Crystal record: Hf2Sn2O (P-3m1)

This crystal was modelled from Hf2Zr2N (P-3m1) by replacing N by O, then replacing Zr by Sn.

The geometry is from r2SCAN (our DFT code, 500 eV cutoff) under symmetry constraints. Values from PBEsol (our DFT code), TPSS (VASP) and the hybrid HISS (our DFT code) follow a separate relaxation.

Computing times, on virtual CPUs of a shared AMD EPYC server
Method | k-points | One run
r2SCAN (our DFT code) | 15×15×4 | 59 s on 1 CPU
r2SCAN (VASP) | 15×15×4 | not given
PBEsol (our DFT code) | 15×15×4 | 33 s on 1 CPU
r2SCAN-L (VASP) | 15×15×4 | not given
TPSS (VASP) | 15×15×4 | not given
HISS (our DFT code) | 12×12×3 | 33 s on 6 CPUs
HSE06 (our DFT code) | 12×12×3 | 32 s on 6 CPUs
One run is the wall time to compute the 5-atom cell from scratch, at fixed geometry with those k-points, plus any analysis of its bands, orbitals and charges, which differs between methods.

A machine-learned potential finds that this structure, once disturbed, distorts and gains at least 69 meV per atom. HISS tends to make a metal's bands too wide and its moments too large, so a GGA is often nearer to measurement. HISS is a doubly range-separated hybrid on PBE, with exact exchange only at middle range. The density of states is a broadened average over interpolated bands, and can be 20% or more from the value at the Fermi level itself.

The crystal is trigonal (P-3m1). Its primitive cell in extended XYZ format, in Å:
5
Lattice="3.2769 0 0 -1.6384 2.8379 0 0 0 10.8499" pbc="T T T"
O 0 0 0
Sn 0 1.892 7.132
Sn 1.638 0.946 3.718
Hf 0 1.892 1.269
Hf 1.638 0.946 9.581

Property | Method and value
Formation energy (eV/atom) | r2SCAN gives −0.904, PBEsol gives −0.975, TPSS gives −1.004
Volume per atom (Å³) | r2SCAN gives 20.18, PBEsol gives 19.33, TPSS gives 19.66, HISS gives 19.81
Density of states at E_F (states/eV per atom) | r2SCAN gives 0.46, PBEsol gives 0.48, TPSS gives 0.48, HISS gives 0.40
Highest phonon at Γ (cm⁻¹) | r2SCAN gives 363, PBEsol gives 370, HISS gives 396

It has no band gap in r2SCAN, and the states at the Fermi level are mainly Hf d and Sn p. It has none in HISS or HSE06 either. The machine-learned potential SevenNet-0 has no result, as it relaxes the parent to another structure.

At 0 K, r2SCAN finds no imaginary vibration at the zone centre, though PBEsol finds almost no stiffness against one strain.